Computed properties of GeCr2VS6 (R3)

This crystal was modelled from GeCr2VSe6 (R3) by replacing Se by S.

The geometry is from PBEsol (GPAW, 550 eV cutoff) under symmetry constraints. Single-point runs followed with r2SCAN (VASP). Values from the machine-learned potential MACE-MPA-0 follow a separate relaxation.

Computing times, on virtual CPUs of a shared AMD EPYC server
Method | k-points | One run
PBEsol (GPAW) | 6×6×6 | 3.2 min on 8 CPUs
r2SCAN (VASP) | 6×6×6 | not given
HSE06 (VASP) | 3×3×3 | not given
MACE-MPA-0 | n/a | under 1 s on 1 CPU
PBEsol+DMFT (w2dynamics) | 6×6×6 | not given
One run is the wall time to compute the 10-atom cell from scratch, at fixed geometry with those k-points, plus any analysis of its bands, orbitals and charges, which differs between methods. DMFT's k-points and times are for primitive cells, which can have fewer atoms, and one run covers its bands and all the iterations of its loop.

The formation energy's elemental references include the S8 molecule. The density of states is a broadened average over interpolated bands, and can be 20% or more from the value at the Fermi level itself. Bulk GeCr2VS6 was computed with parallel spins. At its relaxed geometry under PBEsol, the lower of two antiparallel starts ends about 40 meV per magnetic atom higher, and no other order was tried.

The crystal is trigonal (R3). Its primitive cell in POSCAR format:
GeCr2VS6
1.0
3.0205 1.7439 5.3479
-3.0205 1.7439 5.3479
0 -3.4878 5.3479
V Cr Ge S
1 2 1 6
Direct
0.3091 0.3091 0.3091
0.0017 0.0017 0.0017
0.5029 0.5029 0.5029
0.8043 0.8043 0.8043
0.5977 0.2251 0.9016
0.2251 0.9016 0.5977
0.9016 0.5977 0.2251
0.1162 0.3851 0.7178
0.3851 0.7178 0.1162
0.7178 0.1162 0.3851

Property | PBEsol | MACE-MPA-0 | r2SCAN
Formation energy (eV/atom) | −0.661 | −0.584 | n/a
Spin moment per atom (μB) | 0.72 | n/a | 0.75
Volume per atom (Å³) | 16.90 | 17.81 | n/a
Bulk modulus (GPa) | n/a | 71 | n/a
Density of states within 0.4 eV of E_F (states/eV per atom) | 0.42 | n/a | 0.26

It has no band gap in PBEsol, and the states at the Fermi level are mainly V d and Cr d. Dynamical mean-field theory (PBEsol+DMFT in w2dynamics; U = 4.5 eV and J = 0.7 eV on Cr d; U = 4.9 eV and J = 0.64 eV on V d; a static U of 3 eV on S p) describes the paramagnet at 600 K. Such results depend on U and J, and some true Mott insulators stay metals. The paramagnet is a bad metal, in which d electrons of V and Cr scatter too strongly to form quasiparticles, so it has no mass enhancement. It has unscreened d moments of up to 3.0 μB.

At 0 K, MACE-MPA-0 finds no imaginary vibration in a supercell of 80 atoms.